Relaxed structures: LiNbO3

The outermost plane of Li on both faces of a (0001) film of LiNbO3 was replaced by H, Na or K. The film has 20 atoms in its cell. They relaxed, at the in-plane lattice that an earlier step gave it.

A (0001) film of LiNbO3, about 9 Å thick, relaxed in LDA (VASP):
20
Lattice="5.1481 0 0 -2.574 4.4584 0 0 0 21.5853" pbc="T T F"
Li 0 2.972 6.993
O 3.444 0.139 7.412
O 0.973 1.407 7.412
O 3.306 2.913 7.412
Nb 0 0 8.184
Nb 2.574 1.486 8.751
O 1.567 0.116 9.568
O 4.265 1.299 9.568
O 1.891 3.044 9.568
Li 0 2.972 10.474
Li 0 0 11.112
O 0.883 1.673 12.017
O -1.567 2.857 12.017
O 0.683 4.387 12.017
Nb 2.574 1.486 12.835
Nb 0 2.972 13.401
O 1.842 0.059 14.173
O 4.175 1.566 14.173
O 1.704 2.833 14.173
Li 0 0 14.592

A (0001) film of LiNbO3, about 9 Å thick, with H for the outermost Li, relaxed in LDA (VASP):
20
Lattice="5.1481 0 0 -2.574 4.4584 0 0 0 20.5809" pbc="T T F"
O 0.789 1.614 7.034
O -1.571 2.968 7.034
H 0 2.972 6.992
O 0.782 4.335 7.034
Nb 0 0 7.666
Nb 2.574 1.486 8.255
O 1.532 0.172 9.087
O 4.233 1.24 9.087
O 1.957 3.046 9.087
Li 0 2.972 9.974
Li 0 0 10.607
O 0.915 1.732 11.494
O -1.532 2.8 11.494
O 0.617 4.385 11.494
Nb 2.574 1.486 12.326
Nb 0 2.972 12.915
O 1.571 0.004 13.547
O 4.359 1.358 13.547
O 1.792 3.096 13.547
H 0 0 13.589

A (0001) film of LiNbO3, about 9 Å thick, with Na for the outermost Li, relaxed in LDA (VASP):
20
Lattice="5.1481 0 0 -2.574 4.4584 0 0 0 20.5809" pbc="T T F"
Na 0 2.972 6.005
O 3.509 0.266 6.847
O 1.05 1.286 6.847
O 3.163 2.905 6.847
Nb 0 0 7.709
Nb 2.574 1.486 8.226
O 1.579 0.107 9.062
O 4.266 1.314 9.062
O 1.877 3.037 9.062
Li 0 2.972 9.949
Li 0 0 10.632
O 0.882 1.658 11.519
O -1.579 2.865 11.519
O 0.697 4.393 11.519
Nb 2.574 1.486 12.355
Nb 0 2.972 12.872
O 1.985 0.067 13.734
O 4.098 1.686 13.734
O 1.639 2.706 13.734
Na 0 0 14.576

A (0001) film of LiNbO3, about 9 Å thick, with K for the outermost Li, relaxed in LDA (VASP):
20
Lattice="5.1481 0 0 -2.574 4.4584 0 0 0 20.5809" pbc="T T F"
K 0 2.972 5.533
O 3.547 0.331 6.812
O 1.088 1.221 6.812
O 3.088 2.906 6.812
Nb 0 0 7.72
Nb 2.574 1.486 8.209
O 1.582 0.11 9.06
O 4.262 1.315 9.06
O 1.878 3.033 9.06
Li 0 2.972 9.941
Li 0 0 10.64
O 0.887 1.657 11.521
O -1.582 2.862 11.521
O 0.696 4.398 11.521
Nb 2.574 1.486 12.371
Nb 0 2.972 12.861
O 2.06 0.066 13.769
O 4.061 1.751 13.769
O 1.602 2.641 13.769
K 0 0 15.048
